Relaxed structures: HfZrN2

In HfZrN2, every Hf atom was replaced by Ti, Nb or Mo. Each began in the structure of HfZrN2, and the atoms and the lattice relaxed within its symmetry.

NbZrN2 (P-6m2), relaxed in LDA (Quantum ESPRESSO):
{"group": "P-6m2", "cell": {"a": 3.024, "c": 5.481}, "sites": [["N", "2h", "1/3", "2/3", 0.2604], ["Nb", "1f", "2/3", "1/3", 0.5], ["Zr", "1a", 0, 0, 0]]}

MoZrN2 (P-6m2), relaxed in LDA (Quantum ESPRESSO):
{"group": "P-6m2", "cell": {"a": 2.961, "c": 5.532}, "sites": [["Mo", "1f", "2/3", "1/3", 0.5], ["N", "2h", "1/3", "2/3", 0.2709], ["Zr", "1a", 0, 0, 0]]}

MoZrN2 (P-6m2), held on the lattice of HfZrN2, relaxed in LDA (Quantum ESPRESSO):
{"group": "P-6m2", "cell": {"a": 3.122, "c": 5.382}, "sites": [["Mo", "1f", "2/3", "1/3", 0.5], ["N", "2h", "1/3", "2/3", 0.2643], ["Zr", "1a", 0, 0, 0]]}
